Crystal record: C3Te2 (Cmce)

C3Te2 was derived from C3S2 (Cmce) by replacing S by Te.

How was it computed?
VASP relaxed the cell in r2SCAN+D3(BJ), with PBE PAW potentials (C, Te), a 520 eV cutoff, Gaussian smearing of 0.1 eV. That geometry also served for the hybrid HSE06+D3(BJ) (VASP) and LDA (GPAW). A copy was also relaxed with rev-vdW-DF2 (VASP).

Computing times, on virtual CPUs of a shared Intel Xeon server
Method | k-points | One run
r2SCAN+D3(BJ) (VASP) | 9×9×3 | not given
r2SCAN+D3(BJ) (GPAW) | 9×9×3 | 4.9 min on 8 CPUs
rev-vdW-DF2 (VASP) | 9×9×3 | not given
LDA (GPAW) | 9×9×3 | 4.6 min on 2 CPUs
r2SCAN (VASP) | 9×9×3 | not given
HSE06+D3(BJ) (VASP) | 5×5×2 | not given
One run is the wall time to compute the 10-atom cell from scratch, at fixed geometry with those k-points, plus any analysis of its bands, orbitals and charges, which differs between methods. Semilocal runs correct the energies, forces and stresses of HSE06+D3(BJ) (VASP) for a coarse k-mesh, and a single run's time leaves them out.

Spin-orbit coupling is left out of the properties listed below, though the crystal holds Te. The formation energy's elemental references include diamond-cubic C. The HSE06+D3(BJ) k-mesh is coarse, which can put its gap about 0.05 eV off.

Where are the atoms?
The crystal is orthorhombic (Cmce). Its primitive cell in POSCAR format:
C3Te2
1.0
3.262 -2.9558 0
3.262 2.9558 0
0 0 13.4081
C Te
6 4
Direct
0 0 0
0.5 0.5 0.5
0.8403 0.1597 0.064
0.1597 0.8403 0.936
0.6597 0.3403 0.564
0.3403 0.6597 0.436
0.8964 0.1036 0.6612
0.1036 0.8964 0.3388
0.6036 0.3964 0.1612
0.3964 0.6036 0.8388

What does the calculation predict?
Property | r2SCAN+D3(BJ) | HSE06+D3(BJ) | rev-vdW-DF2 | LDA
Band gap (eV) | 0.59 | 0.85 | 0.16 | 0.47
Formation energy (eV/atom) | 1.048 | n/a | 1.080 | n/a
Volume per atom (Å³) | 25.86 | n/a | 24.71 | n/a

In r2SCAN+D3(BJ) the gap is indirect; the valence edge is mainly Te p; the conduction edge is mainly Te p and C p.

What is known of its stability?
In r2SCAN+D3(BJ) it is unstable against its elements.